Computed properties of Mg3RhCu2 (P-3m1)

The starting structure is a calculated one from the Alexandria database (agm005713955).

Method
r2SCAN: meta-GGA DFT (our DFT code), gave the structure
PBEsol: plane-wave DFT (our DFT code), relaxed for itself
PET-OMAD-S: machine-learned potential, relaxed for itself

Computing times, on virtual CPUs of a shared AMD EPYC server
Method | k-points | One run
r2SCAN (our DFT code) | 10×10×7 | 41 s on 1 CPU
r2SCAN (VASP) | 10×10×7 | not given
PBEsol (our DFT code) | 10×10×7 | 31 s on 1 CPU
r2SCAN+D3(BJ)-ATM (our DFT code) | 10×10×7 | 32 s on 1 CPU
HSE06 (our DFT code) | 10×10×7 | 54 s on 8 CPUs
PET-OMAD-S | n/a | under 1 s on 1 CPU
One run is the wall time to compute the 6-atom cell from scratch, at fixed geometry with those k-points, plus any analysis of its bands, orbitals and charges, which differs between methods.

The density of states is a broadened average over interpolated bands, and can be 20% or more from the value at the Fermi level itself.

Structure
The crystal is trigonal (P-3m1). Its primitive cell in POSCAR format:
Mg3RhCu2
1.0
4.3867 0 0
-2.1933 3.799 0
0 0 5.3965
Mg Cu Rh
3 2 1
Direct
0 0 0
0.3333 0.6667 0.3321
0.6667 0.3333 0.6679
0.3333 0.6667 0.8216
0.6667 0.3333 0.1784
0 0 0.5

Stability
At 0 K, PBEsol finds no imaginary vibration at the zone centre.

Properties
Property | r2SCAN | PBEsol | PET-OMAD-S
Formation energy (eV/atom) | −0.217 | −0.188 | −0.199
Volume per atom (Å³) | 14.99 | 14.87 | 14.89
Bulk modulus (GPa) | n/a | 92 | 86
Density of states at E_F (states/eV per atom) | 0.37 | 0.39 | n/a
Highest phonon at Γ (cm⁻¹) | n/a | 297 | 296

It has no band gap in r2SCAN. It has none in HSE06 either.